Relaxed structures: Al3PAsSb

In strained Al3PAsSb, one Sb atom in 4 was replaced by Si, Ge or Te. All runs used one cell of 24 atoms, in which the atoms and the lattice normal to the strained plane relaxed.

Al3PAsSb (P3m1), under +2.4% of biaxial strain in the (0001) plane (on the ordered crystal's own axes), relaxed in PBEsol (VASP):
{"group": "P3m1", "cell": {"a": 4.175, "c": 9.897}, "sites": [["Al", "1a", 0, 0, 0.0163], ["Al", "1b", "1/3", "2/3", 0.3408], ["Al", "1c", "2/3", "1/3", 0.6465], ["As", "1b", "1/3", "2/3", 0.0917], ["P", "1c", "2/3", "1/3", 0.4068], ["Sb", "1a", 0, 0, 0.7478]]}

Al3PAsSb (P3m1), under +2.4% of biaxial strain in the (0001) plane (on the ordered crystal's own axes), relaxed in TPSS (VASP):
{"group": "P3m1", "cell": {"a": 4.175, "c": 9.983}, "sites": [["Al", "1a", 0, 0, 0.0156], ["Al", "1b", "1/3", "2/3", 0.3403], ["Al", "1c", "2/3", "1/3", 0.6461], ["As", "1b", "1/3", "2/3", 0.0923], ["P", "1c", "2/3", "1/3", 0.4077], ["Sb", "1a", 0, 0, 0.7481]]}

Si substituting for Sb in Al3PAsSb (P3m1), under +2.4% of biaxial strain in the (0001) plane (on the ordered crystal's own axes), 1 in 4, relaxed in PBEsol (VASP):
{"group": "P3m1", "cell": {"a": 8.349, "c": 9.852}, "sites": [["Al", "1a", 0, 0, 0.9992], ["Al", "1b", "1/3", "2/3", 0.655], ["Al", "1c", "2/3", "1/3", 0.3543], ["Al", "3d", 0.1546, 0.3091, 0.3511], ["Al", "3d", 0.3315, 0.1658, 0.6608], ["Al", "3d", 0.5006, 0.0012, 0.9817], ["As", "1b", "1/3", "2/3", 0.9057], ["As", "3d", 0.3304, 0.1652, 0.9104], ["P", "1c", "2/3", "1/3", 0.5947], ["P", "3d", 0.1659, 0.3318, 0.5914], ["Sb", "3d", 0.0051, 0.5025, 0.2521], ["Si", "1a", 0, 0, 0.2486]]}

Ge substituting for Sb in Al3PAsSb (P3m1), under +2.4% of biaxial strain in the (0001) plane (on the ordered crystal's own axes), 1 in 4, spin-polarized, relaxed in PBEsol (VASP):
{"group": "P3m1", "cell": {"a": 8.349, "c": 9.868}, "sites": [["Al", "1a", 0, 0, 0.9967], ["Al", "1b", "1/3", "2/3", 0.6559], ["Al", "1c", "2/3", "1/3", 0.3542], ["Al", "3d", 0.156, 0.312, 0.3519], ["Al", "3d", 0.332, 0.166, 0.6606], ["Al", "3d", 0.5006, 0.0011, 0.9819], ["As", "1b", "1/3", "2/3", 0.9063], ["As", "3d", 0.3309, 0.1655, 0.91], ["Ge", "1a", 0, 0, 0.2475], ["P", "1c", "2/3", "1/3", 0.5943], ["P", "3d", 0.166, 0.332, 0.5919], ["Sb", "3d", 0.0042, 0.5021, 0.2521]]}

Te substituting for Sb in Al3PAsSb (P3m1), under +2.4% of biaxial strain in the (0001) plane (on the ordered crystal's own axes), 1 in 4, relaxed in PBEsol (VASP):
{"group": "P3m1", "cell": {"a": 8.349, "c": 9.821}, "sites": [["Al", "1a", 0, 0, 0.9722], ["Al", "1b", "1/3", "2/3", 0.6545], ["Al", "1c", "2/3", "1/3", 0.3605], ["Al", "3d", 0.0018, 0.5009, 0.9786], ["Al", "3d", 0.1724, 0.3447, 0.3582], ["Al", "3d", 0.3336, 0.1668, 0.6577], ["As", "1b", "1/3", "2/3", 0.906], ["As", "3d", 0.3337, 0.1669, 0.9098], ["P", "1c", "2/3", "1/3", 0.5997], ["P", "3d", 0.1657, 0.3314, 0.5965], ["Sb", "3d", 0.5021, 0.0043, 0.2502], ["Te", "1a", 0, 0, 0.2541]]}

Te substituting for Sb in Al3PAsSb (P3m1), under +2.4% of biaxial strain in the (0001) plane (on the ordered crystal's own axes), 1 in 4, relaxed in TPSS (VASP):
{"group": "P3m1", "cell": {"a": 8.349, "c": 9.913}, "sites": [["Al", "1a", 0, 0, 0.9719], ["Al", "1b", "1/3", "2/3", 0.6554], ["Al", "1c", "2/3", "1/3", 0.3606], ["Al", "3d", 0.0018, 0.5009, 0.9796], ["Al", "3d", 0.1725, 0.3451, 0.3588], ["Al", "3d", 0.3337, 0.1668, 0.6583], ["As", "1b", "1/3", "2/3", 0.9056], ["As", "3d", 0.3339, 0.1669, 0.9091], ["P", "1c", "2/3", "1/3", 0.5982], ["P", "3d", 0.1657, 0.3315, 0.5954], ["Sb", "3d", 0.502, 0.004, 0.2503], ["Te", "1a", 0, 0, 0.2538]]}
